Orthorhombic BaCaNb2O6 from first principles

This crystal was built from BaSrTi2O6 (Amm2; itself made from BaTiO3 by substitution) by replacing Sr by Ca, then replacing Ti by Nb.

The geometry is from PBEsol (VASP, 520 eV cutoff) under symmetry constraints. Values from the machine-learned potential SevenNet-0 follow a separate relaxation.

Computing times, on virtual CPUs of a shared server
Method | k-points | One run
PBEsol (VASP) | 9×6×6 | 4.5 min on 1 CPU
SevenNet-0 | n/a | under 1 s on 1 CPU
One run is the wall time to compute the 10-atom cell from scratch, at fixed geometry with those k-points, plus any analysis of its bands, orbitals and charges, which differs between methods.

A machine-learned potential finds that this structure, once disturbed, distorts and gains at least 5 meV per atom. The density of states is a broadened average over interpolated bands, and can be 20% or more from the value at the Fermi level itself.

Method | Formation energy (eV/atom) | Volume per atom (Å³) | Density of states at E_F (states/eV per atom)
PBEsol | −2.917 | 13.15 | 0.25
SevenNet-0 | −2.745 | 13.91 | n/a

It has no band gap in PBEsol, and the states at the Fermi level are mainly Nb d.

At 0 K, SevenNet-0 finds almost no stiffness against one strain.

The crystal is orthorhombic (Amm2). Its primitive cell in JSON:
{"lattice_angstrom": [[4.036, 0.0, 0.0], [0.0, 4.0275, 4.044], [0.0, -4.0275, 4.044]], "species": ["O", "O", "O", "O", "O", "O", "Nb", "Nb", "Ca", "Ba"], "fractional": [[0.0, 0.218, 0.218], [0.5, 0.4652, 0.9775], [0.0, 0.229, 0.7053], [0.0, 0.7212, 0.7212], [0.5, 0.9775, 0.4652], [0.0, 0.7053, 0.229], [0.0, 0.4681, 0.9643], [0.0, 0.9643, 0.4681], [0.5, 0.4285, 0.4285], [0.5, 0.9627, 0.9627]]}